Crystal record: Mg2MnHf3Ir6 (Immm)

Mg2MnHf3Ir6 was derived from MgHfIr2 (Fm-3m) by replacing 33.3% of the Mg by In in an ordered pattern, then replacing In by Mn.

How was it computed?
The geometry is from r2SCAN (500 eV cutoff) under symmetry constraints. Values from the hybrid HSE06 and PBEsol follow a separate relaxation.

Computing times, on virtual CPUs of a shared AMD EPYC server
Method | k-points | One run
r2SCAN | 8×8×8 | 2.6 min on 4 CPUs
PBEsol | 8×8×8 | 3.3 min on 2 CPUs
r2SCAN+rVV10 | 8×8×8 | 85 s on 4 CPUs
HSE06 | 8×8×8 | 2.2 min on 16 CPUs
HSEsol | 8×8×8 | 2 min on 16 CPUs
One run is the wall time to compute the 12-atom cell from scratch, at fixed geometry with those k-points, plus any analysis of its bands, orbitals and charges, which differs between methods.

The formation energy's elemental references include antiferromagnetic fcc Mn. HSE06 tends to make a metal's bands too wide and its moments too large, so a GGA is often nearer to measurement. The density of states is a broadened average over interpolated bands, and can be 20% or more from the value at the Fermi level itself. Bulk Mg2MnHf3Ir6 was computed with parallel spins. At its relaxed geometry under PBEsol, the lower of two antiparallel starts ends within 15 meV per magnetic atom, so the true order is left open.

Where are the atoms?
Orthorhombic, Immm (No. 71), with a = 4.484 Å, b = 6.338 Å, c = 13.460 Å
Mn 2a (0, 0, 0)
Mg 4i (0, 0, 0.3331)
Hf 4j (1/2, 0, 0.1661), 2d (0, 1/2, 0)
Ir 8l (0, 0.250, 0.1663), 4h (1/2, 0.249, 0)

What is known of its stability?
At 0 K, r2SCAN finds no imaginary vibration at the zone centre.

What does the calculation predict?
Property | r2SCAN | HSE06 | PBEsol
Formation energy (eV/atom) | −0.870 | −0.957 | −0.684
Spin moment per atom (μB) | 0.41 | 0.42 | 0.41
Volume per atom (Å³) | 15.94 | 15.90 | 15.69
Bulk modulus (GPa) | n/a | n/a | 211
Density of states within 0.4 eV of E_F (states/eV per atom) | 0.23 | 0.10 | 0.31

It has no band gap in r2SCAN. It has none in HSE06 or HSEsol either.